Relaxed structures: Co3Ge2

Superlattices of Co3Ge2 and Co3Si2 were built with (0001) interfaces. Each has n planes of Ge and then n of Si, and n was varied. Each stands free: its atoms and lattice relaxed, so the two kinds of layer share one in-plane lattice. The two pure crystals are given unstrained, in the same structure.

Co3SiGe (P-6m2), 3 + 3 superlattice, spin-polarized, relaxed in PBEsol (VASP):
{"group": "P-6m2", "cell": {"a": 3.821, "c": 14.234}, "sites": [["Co", "1a", 0, 0, 0], ["Co", "2g", 0, 0, 0.3252], ["Co", "2h", "1/3", "2/3", 0.0848], ["Co", "2h", "1/3", "2/3", 0.2433], ["Co", "2h", "1/3", "2/3", 0.4174], ["Ge", "1b", 0, 0, 0.5], ["Ge", "2i", "2/3", "1/3", 0.334], ["Si", "1e", "2/3", "1/3", 0], ["Si", "2g", 0, 0, 0.1632]]}
